Relaxed structures: PtNi3Si4

One point defect at a time was put into PtNi3Si4: Ni vacancy (site 2 of 3); Ni vacancy (site 3 of 3). The perfect cell has 32 atoms. Its lattice was held, and the atoms relaxed.

A neutral Ni vacancy (site 2 of 3) in PtNi3Si4 (Pm), 32-atom cell, relaxed in PBE:
31
Lattice="0 -5.2547 5.75 0 5.298 5.7507 -6.8753 5.2763 0.0003" pbc="T T T"
Si -1.738 1.633 0.54
Ni 0 0.058 1.127
Ni -3.453 2.663 1.743
Si -5.108 4.382 2.325
Si -3.467 0.91 3.31
Si 0 0.862 3.332
Pt -5.222 2.631 3.972
Pt -1.703 2.638 3.953
Ni -5.149 -0.01 4.705
Ni -1.741 -0.008 4.662
Ni -5.134 5.268 4.663
Ni -1.726 5.267 4.705
Si -3.43 -1.639 5.337
Si -3.446 3.637 5.337
Si 0 3.67 5.367
Si 0 -1.446 5.466
Si -1.679 1.643 6.311
Si -5.137 1.654 6.291
Si -5.197 6.919 6.312
Ni -3.34 0.06 6.86
Ni -3.535 5.336 6.861
Ni 0 -2.611 7.49
Ni -3.422 2.685 7.494
Ni 0 2.707 7.48
Si -1.57 -0.883 8.026
Si -5.305 4.393 8.026
Si -1.767 4.404 8.075
Si 0 0.864 8.913
Si -3.408 0.932 9.061
Pt -5.173 2.659 9.703
Pt -1.653 2.652 9.722

A neutral Ni vacancy (site 3 of 3) in PtNi3Si4 (Pm), 32-atom cell, relaxed in PBE:
31
Lattice="0 -5.2547 5.75 0 5.298 5.7507 -6.8753 5.2763 0.0003" pbc="T T T"
Si -1.719 1.665 0.548
Ni -0.006 0.069 1.072
Ni -3.464 2.652 1.748
Si -5.156 4.378 2.331
Si -3.407 0.875 3.33
Si -6.803 6.162 3.311
Pt -1.721 2.63 3.963
Pt -5.156 2.655 3.964
Ni -5.156 -0.013 4.669
Ni -1.633 0.001 4.677
Ni -1.805 5.278 4.677
Si -6.848 3.706 5.325
Si -3.465 3.706 5.325
Si -3.434 -1.62 5.359
Si -0.003 3.656 5.359
Si -5.156 6.834 6.235
Si -5.156 1.682 6.264
Si -1.719 1.687 6.299
Ni -3.431 0.091 6.823
Ni -0.032 0.077 6.883
Ni -3.405 5.354 6.883
Ni -6.86 2.702 7.493
Ni -3.453 2.702 7.493
Ni -6.849 7.95 7.499
Si -1.742 -0.893 8.081
Si -5.156 4.403 8.062
Si -1.695 4.383 8.082
Si -3.51 0.907 9.061
Si -0.031 0.897 9.081
Pt -5.156 2.619 9.724
Pt -1.716 2.652 9.714
